Relaxed structures: ScHfRhZn

In ScHfRhZn, one Rh atom in 8 was replaced by Fe, Ni or Ag. All runs used one cell of 32 atoms, in which the atoms and the lattice relaxed.

Fe substituting for Rh in ScHfRhZn (F-43m), 1 in 8, relaxed in r2SCAN:
{"group": "F-43m", "cell": {"a": 13.056}, "sites": [["Fe", "4d", 0.25, 0.25, 0.75], ["Hf", "16e", 0.1247, 0.1247, 0.3753], ["Hf", "16e", 0.1276, 0.1276, 0.8724], ["Rh", "4c", 0.25, 0.25, 0.25], ["Rh", "24f", 0, 0, 0.2509], ["Sc", "16e", 0.1244, 0.1244, 0.1244], ["Sc", "16e", 0.1268, 0.1268, 0.6268], ["Zn", "4a", 0, 0, 0], ["Zn", "4b", 0, 0, 0.5], ["Zn", "24g", 0, 0.25, 0.75]]}

Fe substituting for Rh in ScHfRhZn (F-43m), 1 in 8, relaxed in PBEsol:
{"group": "F-43m", "cell": {"a": 12.958}, "sites": [["Fe", "4d", 0.25, 0.25, 0.75], ["Hf", "16e", 0.1245, 0.1245, 0.3755], ["Hf", "16e", 0.1278, 0.1278, 0.8722], ["Rh", "4c", 0.25, 0.25, 0.25], ["Rh", "24f", 0, 0, 0.2508], ["Sc", "16e", 0.1243, 0.1243, 0.1243], ["Sc", "16e", 0.1272, 0.1272, 0.6272], ["Zn", "4a", 0, 0, 0], ["Zn", "4b", 0, 0, 0.5], ["Zn", "24g", 0.0008, 0.25, 0.25]]}

Ni substituting for Rh in ScHfRhZn (F-43m), 1 in 8, relaxed in r2SCAN:
{"group": "F-43m", "cell": {"a": 13.07}, "sites": [["Hf", "16e", 0.1245, 0.1245, 0.3755], ["Hf", "16e", 0.1264, 0.1264, 0.8736], ["Ni", "4d", 0.25, 0.25, 0.75], ["Rh", "4c", 0.25, 0.25, 0.25], ["Rh", "24f", 0, 0, 0.2501], ["Sc", "16e", 0.1245, 0.1245, 0.1245], ["Sc", "16e", 0.1262, 0.1262, 0.6262], ["Zn", "4a", 0, 0, 0], ["Zn", "4b", 0, 0, 0.5], ["Zn", "24g", 0.0006, 0.25, 0.25]]}

Ni substituting for Rh in ScHfRhZn (F-43m), 1 in 8, relaxed in PBEsol:
{"group": "F-43m", "cell": {"a": 12.971}, "sites": [["Hf", "16e", 0.1246, 0.1246, 0.3754], ["Hf", "16e", 0.1264, 0.1264, 0.8736], ["Ni", "4d", 0.25, 0.25, 0.75], ["Rh", "4c", 0.25, 0.25, 0.25], ["Rh", "24f", 0, 0, 0.2501], ["Sc", "16e", 0.1245, 0.1245, 0.1245], ["Sc", "16e", 0.1262, 0.1262, 0.6262], ["Zn", "4a", 0, 0, 0], ["Zn", "4b", 0, 0, 0.5], ["Zn", "24g", 0.0005, 0.25, 0.25]]}

Ag substituting for Rh in ScHfRhZn (F-43m), 1 in 8, relaxed in r2SCAN:
{"group": "F-43m", "cell": {"a": 13.135}, "sites": [["Ag", "4d", 0.25, 0.25, 0.75], ["Hf", "16e", 0.1218, 0.1218, 0.8782], ["Hf", "16e", 0.1254, 0.1254, 0.3746], ["Rh", "4c", 0.25, 0.25, 0.25], ["Rh", "24f", 0, 0, 0.251], ["Sc", "16e", 0.123, 0.123, 0.623], ["Sc", "16e", 0.1261, 0.1261, 0.1261], ["Zn", "4a", 0, 0, 0], ["Zn", "4b", 0, 0, 0.5], ["Zn", "24g", 0.0033, 0.25, 0.75]]}

Ag substituting for Rh in ScHfRhZn (F-43m), 1 in 8, relaxed in PBEsol:
{"group": "F-43m", "cell": {"a": 13.033}, "sites": [["Ag", "4d", 0.25, 0.25, 0.75], ["Hf", "16e", 0.1218, 0.1218, 0.8782], ["Hf", "16e", 0.1255, 0.1255, 0.3745], ["Rh", "4c", 0.25, 0.25, 0.25], ["Rh", "24f", 0, 0, 0.2511], ["Sc", "16e", 0.1229, 0.1229, 0.6229], ["Sc", "16e", 0.1259, 0.1259, 0.1259], ["Zn", "4a", 0, 0, 0], ["Zn", "4b", 0, 0, 0.5], ["Zn", "24g", 0.0034, 0.25, 0.75]]}
